Computed properties of Pd3IrGe4 (C2/m)

This crystal was built from Co3NiGe4 (C2/m; itself made from CoGe by substitution) by replacing Ni by Ir, then replacing Co by Pd.

Method
r2SCAN: meta-GGA DFT, gave the structure
HSE06: hybrid DFT, relaxed for itself
PBEsol: plane-wave DFT, relaxed for itself

Computing times, on virtual CPUs of a shared AMD EPYC server
Method | k-points | One run
r2SCAN | 11×11×8 | 1.8 min on 2 CPUs
PBEsol | 11×11×8 | 2.3 min on 1 CPU
r2SCAN (second run) | 11×11×8 | 83 s on 2 CPUs
HSE06 | 9×9×7 | 58 s on 12 CPUs
HSE12s | 9×9×7 | 82 s on 12 CPUs
One run is the wall time to compute the 8-atom cell from scratch, at fixed geometry with those k-points, plus any analysis of its bands, orbitals and charges, which differs between methods.

A machine-learned potential finds that this structure, once disturbed, distorts and gains at least 38 meV per atom. HSE06 tends to make a metal's bands too wide and its moments too large, so a GGA is often nearer to measurement. The density of states is a broadened average over interpolated bands, and can be 20% or more from the value at the Fermi level itself.

Structure
The crystal is monoclinic, C2/m (No. 12), with a = 12.607 Å, b = 3.804 Å, c = 5.551 Å, β = 98.7°. Its sites are Pd 2c (0, 0, 1/2), 4i (0.2159, 0, 0.312); Ir 2a (0, 0, 0); Ge 4i (0.8217, 0, 0.164), 4i (0.5723, 0, 0.274).

Stability
At 0 K, PBEsol finds no imaginary vibration at the zone centre, though the machine-learned potential MACE-MPA-0 finds it unstable, with imaginary vibration at the zone centre (down to 51i cm⁻¹).

Properties
Formation energy (eV/atom): r2SCAN gives −0.276, HSE06 gives −0.417, PBEsol gives −0.347
Volume per atom (Å³): r2SCAN gives 16.45, HSE06 gives 16.31, PBEsol gives 16.13
Bulk modulus (GPa): PBEsol gives 151
Density of states at E_F (states/eV per atom): r2SCAN gives 0.30, HSE06 gives 0.26, PBEsol gives 0.32
Shear modulus (GPa): PBEsol gives 43
Debye temperature from elasticity (K): PBEsol gives 270

It has no band gap in r2SCAN, and the states at the Fermi level are mainly Ge p and Pd d. It has none in HSE06 or HSE12s either.